Relaxed structures: RbAu2AsS4

Films of RbAu2AsS4 were cut with (001), (010) or (100) faces. Each has the bulk's composition, and bare surfaces. Indices refer to the conventional cell of the ordered crystal (I222). The in-plane lattice was held at the bulk's, and all atoms relaxed.

RbAu2AsS4 (I222), relaxed in PBEsol (our DFT code):
{"group": "I222", "cell": {"a": 6.193, "b": 7.847, "c": 8.642}, "sites": [["As", "2c", 0, 0, 0.5], ["Au", "4j", 0, 0.5, 0.17], ["Rb", "2a", 0, 0, 0], ["S", "8k", 0.1955, 0.1666, 0.3465]]}

RbAu2AsS4 (I222), relaxed in GAM (VASP):
{"group": "I222", "cell": {"a": 6.26, "b": 8.399, "c": 8.951}, "sites": [["As", "2c", 0, 0, 0.5], ["Au", "4j", 0, 0.5, 0.1717], ["Rb", "2a", 0, 0, 0], ["S", "8k", 0.1915, 0.1523, 0.3536]]}

The (001) surface of RbAu2AsS4 (I222), 8.6 Å film, relaxed in HSE06 (our DFT code):
16
Lattice="6.2357 0 0 0 8.3491 0 0 0 20.2594" pbc="T T F"
Au 3.118 0 6.331
S 1.212 1.297 6.498
S 5.024 7.052 6.498
As 0 0 7.781
Rb 3.118 4.175 8.137
S 5.04 1.282 9.128
S 1.196 7.067 9.128
Au 3.118 0 9.294
Au 0 4.175 10.965
S 1.922 2.892 11.132
S 4.313 5.457 11.132
Rb 0 0 12.122
As 3.118 4.175 12.478
S 4.329 2.877 13.762
S 1.906 5.472 13.762
Au 0 4.175 13.929

The (001) surface of RbAu2AsS4 (I222), 8.6 Å film, relaxed in PBEsol (our DFT code):
16
Lattice="6.1931 0 0 0 7.8472 0 0 0 20.2594" pbc="T T F"
Au 3.097 0 6.494
S 1.218 1.292 6.588
S 4.975 6.555 6.588
As 0 0 7.905
Rb 3.097 3.924 8.078
S 4.99 1.3 9.26
S 1.203 6.547 9.26
Au 3.097 0 9.42
Au 0 3.924 10.839
S 1.893 2.623 10.999
S 4.3 5.224 10.999
Rb 0 0 12.181
As 3.097 3.924 12.354
S 4.314 2.632 13.671
S 1.879 5.215 13.671
Au 0 3.924 13.765

The (001) surface of RbAu2AsS4 (I222), 8.6 Å film, relaxed in r2SCAN (our DFT code):
16
Lattice="6.2281 0 0 0 8.1155 0 0 0 20.2594" pbc="T T F"
Au 3.114 0 6.434
S 1.216 1.298 6.571
S 5.012 6.817 6.571
As 0 0 7.869
Rb 3.114 4.058 8.076
S 5.025 1.297 9.212
S 1.203 6.819 9.212
Au 3.114 0 9.387
Au 0 4.058 10.873
S 1.911 2.761 11.047
S 4.317 5.355 11.047
Rb 0 0 12.183
As 3.114 4.058 12.391
S 4.33 2.759 13.689
S 1.898 5.356 13.689
Au 0 4.058 13.825

The (001) surface of RbAu2AsS4 (I222), 8.6 Å film, relaxed in GAM (VASP):
16
Lattice="6.2595 0 0 0 8.3995 0 0 0 20.2594" pbc="T T F"
Au 3.13 0 6.256
S 1.206 1.287 6.479
S 5.054 7.112 6.479
As 0 0 7.761
Rb 3.13 4.2 8.103
S 5.067 1.275 9.103
S 1.192 7.124 9.103
Au 3.13 0 9.332
Au 0 4.2 10.928
S 1.937 2.925 11.157
S 4.322 5.475 11.157
Rb 0 0 12.157
As 3.13 4.2 12.498
S 4.335 2.913 13.78
S 1.924 5.487 13.78
Au 0 4.2 14.003

The (010) surface of RbAu2AsS4 (I222), 11.8 Å film, relaxed in HSE06 (our DFT code):
24
Lattice="8.8733 0 0 0 6.2357 0 0 0 23.4618" pbc="T T F"
S 7.517 1.948 6.21
S 1.357 4.288 6.21
Au 7.398 0.026 7.482
As 0 3.118 7.476
Au 1.475 6.21 7.482
Rb 4.437 3.118 7.76
S 1.286 1.881 8.779
S 7.587 4.354 8.779
S 5.761 1.199 10.448
S 3.113 5.037 10.448
Rb 0 0 11.731
As 4.437 0 11.731
Au 2.952 3.118 11.731
Au 5.922 3.118 11.731
S 3.113 1.199 13.014
S 5.761 5.037 13.014
S 7.587 1.881 14.683
S 1.286 4.354 14.683
Rb 4.437 3.118 15.702
Au 1.475 0.026 15.98
As 0 3.118 15.986
Au 7.398 6.21 15.98
S 1.357 1.948 17.252
S 7.517 4.288 17.252

The (010) surface of RbAu2AsS4 (I222), 11.8 Å film, relaxed in PBEsol (our DFT code):
24
Lattice="8.6425 0 0 0 6.1931 0 0 0 23.4618" pbc="T T F"
S 7.309 1.888 6.458
S 1.333 4.305 6.458
As 0 3.097 7.737
Au 7.187 0.033 7.791
Au 1.455 6.16 7.791
Rb 4.321 3.097 7.889
S 1.321 1.873 9.059
S 7.321 4.32 9.059
S 5.654 1.209 10.428
S 2.988 4.984 10.428
Rb 0 0 11.731
As 4.321 0 11.731
Au 2.851 3.097 11.731
Au 5.792 3.097 11.731
S 2.988 1.209 13.034
S 5.654 4.984 13.034
S 7.321 1.873 14.403
S 1.321 4.32 14.403
Rb 4.321 3.097 15.572
Au 1.455 0.033 15.671
As 0 3.097 15.725
Au 7.187 6.16 15.671
S 1.333 1.888 17.004
S 7.309 4.305 17.004

The (010) surface of RbAu2AsS4 (I222), 11.8 Å film, relaxed in r2SCAN (our DFT code):
24
Lattice="8.7268 0 0 0 6.2281 0 0 0 23.4618" pbc="T T F"
S 7.388 1.923 6.319
S 1.339 4.305 6.319
Au 7.257 0.027 7.623
As 0 3.114 7.598
Au 1.47 6.201 7.623
Rb 4.363 3.114 7.806
S 1.295 1.879 8.916
S 7.432 4.349 8.916
S 5.687 1.207 10.434
S 3.04 5.021 10.434
Rb 0 0 11.731
As 4.363 0 11.731
Au 2.88 3.114 11.731
Au 5.847 3.114 11.731
S 3.04 1.207 13.028
S 5.687 5.021 13.028
S 7.432 1.879 14.545
S 1.295 4.349 14.545
Rb 4.363 3.114 15.655
Au 1.47 0.027 15.839
Au 7.257 6.201 15.839
As 0 3.114 15.864
S 1.339 1.923 17.142
S 7.388 4.305 17.142

The (010) surface of RbAu2AsS4 (I222), 11.8 Å film, relaxed in GAM (VASP):
24
Lattice="8.9481 0 0 0 6.2595 0 0 0 23.4618" pbc="T T F"
S 7.59 1.967 6.18
S 1.358 4.292 6.18
Au 7.418 0.026 7.434
As 0 3.13 7.435
Au 1.53 6.234 7.434
Rb 4.474 3.13 7.732
S 1.283 1.894 8.725
S 7.665 4.365 8.725
S 5.794 1.195 10.458
S 3.154 5.064 10.458
Rb 0 0 11.731
As 4.474 0 11.731
Au 2.93 3.13 11.731
Au 6.018 3.13 11.731
S 3.154 1.195 13.004
S 5.794 5.064 13.004
S 7.665 1.894 14.737
S 1.283 4.365 14.737
Rb 4.474 3.13 15.73
Au 1.53 0.026 16.027
As 0 3.13 16.027
Au 7.418 6.234 16.027
S 1.358 1.967 17.282
S 7.59 4.292 17.282

The (100) surface of RbAu2AsS4 (I222), 9.3 Å film, relaxed in HSE06 (our DFT code):
24
Lattice="8.3491 0 0 0 8.8733 0 0 0 21.6144" pbc="T T F"
S 5.634 0.92 6.199
S 2.715 7.954 6.199
As 4.175 0 7.544
Rb 4.175 4.437 7.776
Au 6.735 2.046 7.875
Au 1.614 6.827 7.875
S 3.049 1.432 8.789
S 5.3 7.442 8.789
S 6.809 3.204 9.836
S 1.541 5.67 9.836
Rb 0 0 10.807
Au 4.175 1.481 10.807
As 0 4.437 10.807
Au 4.175 7.393 10.807
S 1.541 3.204 11.779
S 6.809 5.67 11.779
S 5.3 1.432 12.825
S 3.049 7.442 12.825
Au 1.614 2.046 13.739
Au 6.735 6.827 13.739
Rb 4.175 4.437 13.838
As 4.175 0 14.071
S 2.715 0.92 15.416
S 5.634 7.954 15.416

The (100) surface of RbAu2AsS4 (I222), 9.3 Å film, relaxed in PBEsol (our DFT code):
24
Lattice="7.8472 0 0 0 8.6425 0 0 0 21.6144" pbc="T T F"
S 5.421 0.879 6.144
S 2.426 7.764 6.144
As 3.924 0 7.496
Rb 3.924 4.321 7.633
Au 6.341 1.95 7.941
Au 1.506 6.693 7.941
S 2.79 1.416 8.798
S 5.057 7.226 8.798
S 6.242 3.048 9.906
S 1.605 5.594 9.906
Rb 0 0 10.807
Au 3.924 1.449 10.807
As 0 4.321 10.807
Au 3.924 7.193 10.807
S 1.605 3.048 11.709
S 6.242 5.594 11.709
S 5.057 1.416 12.816
S 2.79 7.226 12.816
Au 1.506 1.95 13.673
Au 6.341 6.693 13.673
Rb 3.924 4.321 13.981
As 3.924 0 14.119
S 2.426 0.879 15.47
S 5.421 7.764 15.47

The (100) surface of RbAu2AsS4 (I222), 9.3 Å film, relaxed in r2SCAN (our DFT code):
24
Lattice="8.1155 0 0 0 8.7268 0 0 0 21.6144" pbc="T T F"
S 5.534 0.891 6.151
S 2.582 7.836 6.151
As 4.058 0 7.51
Rb 4.058 4.363 7.619
Au 6.578 1.991 7.877
Au 1.537 6.736 7.877
S 2.929 1.426 8.786
S 5.186 7.3 8.786
S 6.556 3.134 9.831
S 1.559 5.593 9.831
Rb 0 0 10.807
Au 4.058 1.466 10.807
As 0 4.363 10.807
Au 4.058 7.261 10.807
S 1.559 3.134 11.783
S 6.556 5.593 11.783
S 5.186 1.426 12.829
S 2.929 7.3 12.829
Au 1.537 1.991 13.737
Au 6.578 6.736 13.737
Rb 4.058 4.363 13.995
As 4.058 0 14.105
S 2.582 0.891 15.463
S 5.534 7.836 15.463

The (100) surface of RbAu2AsS4 (I222), 9.3 Å film, relaxed in GAM (VASP):
24
Lattice="8.3995 0 0 0 8.9481 0 0 0 21.6144" pbc="T T F"
S 5.662 0.902 6.21
S 2.737 8.046 6.21
As 4.2 0 7.547
Rb 4.2 4.474 7.733
Au 6.842 2.068 7.817
Au 1.557 6.88 7.817
S 3.096 1.451 8.771
S 5.304 7.497 8.771
S 6.905 3.274 9.761
S 1.495 5.674 9.761
Rb 0 0 10.807
Au 4.2 1.541 10.807
As 0 4.474 10.807
Au 4.2 7.407 10.807
S 1.495 3.274 11.854
S 6.905 5.674 11.854
S 5.304 1.451 12.844
S 3.096 7.497 12.844
Au 1.557 2.068 13.797
Au 6.842 6.88 13.797
Rb 4.2 4.474 13.882
As 4.2 0 14.068
S 2.737 0.902 15.405
S 5.662 8.046 15.405
